Crystal record: BeMg2Te3 (Cmc21)

BeMg2Te3 was derived from BeHg2Te3 (Cmc21) by replacing Hg by Mg.

VASP relaxed the cell in r2SCAN, with PBE PAW potentials (Be, Mg, Te), a 450 eV cutoff, Gaussian smearing of 0.02 eV. That geometry also served for the hybrid HSE06 (VASP). A copy was also relaxed with PBEsol (VASP) and the machine-learned potential PET-OMAD-S+D3(BJ).

Computing times, on virtual CPUs of a shared AMD EPYC server
Method | k-points | One run
r2SCAN (VASP) | 4×4×3 | 5.9 min on 1 CPU
PBEsol (VASP) | 4×4×3 | 1.7 min on 1 CPU
mBJ (VASP) | 4×4×3 | 6.2 min on 1 CPU
TASK (VASP) | 4×4×3 | 4.2 min on 1 CPU
HSE06 (VASP) | 2×2×2 | 3.3 min on 2 CPUs
DD-r2SCANH (VASP) | 2×2×2 | 3.8 min on 2 CPUs
HSE06+BSE (VASP) | 4×4×4 | 51 min on 16 CPUs
PET-OMAD-S+D3(BJ) | n/a | under 1 s on 1 CPU
One run is the wall time to compute the 12-atom cell from scratch, at fixed geometry with those k-points, plus any analysis of its bands, orbitals and charges, which differs between methods. One run of DD-r2SCANH (VASP) leaves out the run for its permittivity. The time of a method with +BSE in its name includes its semilocal bands and screening, but not the run whose gap it borrows.

Spin-orbit coupling is left out of the properties listed below, though the crystal holds Te. Optical values are for the mean permittivity over polarisations, from direct transitions, broadened by 0.1 eV or more, and lack excitons, local fields and phonons. They have a k-mesh of their own (6×6×4), which can leave them a few per cent off. For HSE06 they come from the transitions of r2SCAN, all moved by the difference between the direct gaps, which can jump by a few tenths of an eV where that gap changes its k-point or its bands. The onset of absorption is not the band gap. In tests on known crystals, it was typically 23% too low in PBEsol and 8% too low in r2SCAN, but 9% too high with the hybrid HSE06. In tests on transparent crystals, the index at 589 nm was typically 11% too high in PBEsol and 6% too high in r2SCAN, and 3 or 4% off with the hybrid HSE06. In tests on known crystals, the index and extinction at 193 nm were typically 0.1 off, and at times 0.6. A method whose gap is too narrow can find absorption in a crystal that is really transparent at that wavelength.

{"space_group": "Cmc21 (No. 36)", "abc_angstrom": [13.174, 7.6, 7.112], "angles": [90, 90, 90], "sites": [["Be", "4a", 0, 0.6551, 0.4956], ["Te", "4a", 0, 0.3618, 0.3464], ["Te", "8b", 0.3479, 0.3163, 0.3881], ["Mg", "8b", 0.1622, 0.1696, 0.4961]]}

Mg has 4 Te at 2.79 to 2.80 Å; Be has 4 Te at 2.47 to 2.50 Å.

Property | r2SCAN | HSE06 | PBEsol | PET-OMAD-S+D3(BJ)
Band gap (eV) | 3.17 | 3.49 | 2.62 | n/a
Formation energy (eV/atom) | −0.832 | n/a | −0.640 | −0.581
Volume per atom (Å³) | 29.67 | n/a | 29.18 | 28.02
Onset of strong absorption (10 per μm), in eV | 3.84 | 4.04 | 3.27 | n/a
Reflectance at 589 nm (%) | 19.5 | 18.7 | 23.8 | n/a
Refractive index at 589 nm | 2.58 | 2.52 | 2.90 | n/a
Extinction coefficient at 193 nm | 2.41 | 2.55 | 2.35 | n/a

In r2SCAN the valence edge is mainly Te p. Excitons were added by the Bethe-Salpeter equation (HSE06+BSE, in VASP), on r2SCAN bands moved rigidly to the gap of HSE06. The equation's k-mesh and limited bands can put its refractive index 5% off, or 10% near the absorption edge. HSE06's gap is often 1 to 3 eV too narrow in a wide-gap crystal, and about 1 eV in a thin film, which puts the excitons too low by as much, and an index up to 15% too high. In HSE06+BSE, the mean refractive index at 589 nm is 2.79.

At 0 K, PBEsol finds no imaginary vibration at the zone centre.